Triclinic CsRbSb4S8 from first principles

This crystal was modelled from CsSb2S4 (P-1) by replacing 50% of the Cs by Rb in an ordered pattern.

Method
PBE: plane-wave DFT (VASP), gave the structure
HSE06@PBE: hybrid DFT (GPAW), at the PBE geometry
PET-MAD-S 1.6+D3(BJ): machine-learned potential, relaxed for itself

Computing times, on virtual CPUs of a shared server
Method | k-points | One run
PBE (VASP) | 4×4×3 | not given
rSCAN (VASP) | 4×4×3 | not given
HSE06@PBE (GPAW) | 2×2×2 | 3.2 min on 4 CPUs
PET-MAD-S 1.6+D3(BJ) | n/a | under 1 s on 1 CPU
One run is the wall time to compute the 14-atom cell from scratch, at fixed geometry with those k-points, plus any analysis of its bands, orbitals and charges, which differs between methods.

The formation energy's elemental references include the S8 molecule.

Structure
Triclinic, P1 (No. 1), with a = 6.713 Å, b = 6.961 Å, c = 9.656 Å, α = 88.9°, β = 80.6°, γ = 76.5°
S (0.474, 0.580, 0.728), (0.531, 0.418, 0.272), (0.927, 0.790, 0.772), (0.070, 0.214, 0.228), (0.432, 0.079, 0.917), (0.572, 0.932, 0.080), (0.839, 0.696, 0.414), (0.157, 0.303, 0.592)
Sb (0.597, 0.885, 0.678), (0.404, 0.115, 0.318), (0.186, 0.643, 0.557), (0.814, 0.353, 0.446)
Rb (0.840, 0.289, 0.916)
Cs (0.157, 0.703, 0.081)

Properties
Property | PBE | HSE06@PBE | PET-MAD-S 1.6+D3(BJ)
Band gap (eV) | 1.41 | 2.16 | n/a
Formation energy (eV/atom) | −0.523 | n/a | −0.711
Volume per atom (Å³) | 30.91 | n/a | 27.55
Bulk modulus (GPa) | n/a | n/a | 17

In PBE the gap is indirect; the valence edge is mainly S p; the conduction edge is mainly S p and Sb p.

Stability
At 0 K, PET-MAD-S 1.6+D3(BJ) finds no imaginary vibration in a supercell of 56 atoms.